Computed properties of RbK3H2F2 (I4/mmm)

RbK3H2F2 was built from Cs2HF (P4/mmm; itself made from CsF by substitution) by replacing Cs by K, then replacing 25% of the K by Rb in an ordered pattern.

Our DFT code relaxed the cell in PBEsol, with our DFT code's soft PAW datasets, plane waves to 420 eV, Gaussian smearing of 0.02 eV. That geometry also served for all-electron revPBE (FLEUR).

Computing times, on virtual CPUs of a shared Intel Xeon (Granite Rapids) server
Method | k-points | One run
PBEsol (our DFT code) | 5×5×5 | 21 s on 1 CPU
revPBE (FLEUR) | 5×5×5 | not given
One run is the wall time to compute the 8-atom cell from scratch, at fixed geometry with those k-points, plus any analysis of its bands, orbitals and charges, which differs between methods.

Tetragonal, I4/mmm (No. 139), with a = 5.516 Å, c = 10.982 Å
H 4e (0, 0, 0.2581)
F 4c (0, 1/2, 0)
Rb 2a (0, 0, 0)
K 2b (0, 0, 1/2), 4d (0, 1/2, 1/4)

Rb has 4 F at 2.76 and 2 H at 2.83 Å.

At 0 K, PBEsol finds no imaginary vibration at the zone centre. Its PBEsol energy of mixing from K2HF and Rb2HF in the P4/mmm structure is +3 meV/atom.

Property | PBEsol | revPBE
Band gap (eV) | 3.71 | 4.12
Formation energy (eV/atom) | −1.448 | n/a
Volume per atom (Å³) | 20.88 | n/a
Mean static permittivity | 8.1 | n/a
Bulk modulus (GPa) | 22 | n/a
Harmonic-mean electron mass (m_e) | 0.722 | 0.738
Harmonic-mean hole mass (m_e) | 1.12 | 1.21
Mean electronic permittivity | 2.44 | n/a
Shear modulus (GPa) | 14 | n/a
Debye temperature from elasticity (K) | 286 | n/a

In PBEsol the gap is direct in this ordered cell; the valence edge is mainly H s; the conduction edge is mainly K s. Local-orbital RPBE in the program SIESTA disagrees on the volume per atom, giving 24.15 Å³.